Relaxed structures: Eu3O2S

In Eu3O2S, every Eu atom was replaced by Sr, Cd or Pb. Each began in the structure of Eu3O2S, and the atoms and the lattice relaxed within its symmetry.

Cd3O2S (P-3m1), relaxed in PBEsol (VASP):
{"group": "P-3m1", "cell": {"a": 3.495, "c": 8.573}, "sites": [["Cd", "1a", 0, 0, 0], ["Cd", "2d", "1/3", "2/3", 0.3017], ["O", "2d", "1/3", "2/3", 0.8493], ["S", "1b", 0, 0, 0.5]]}
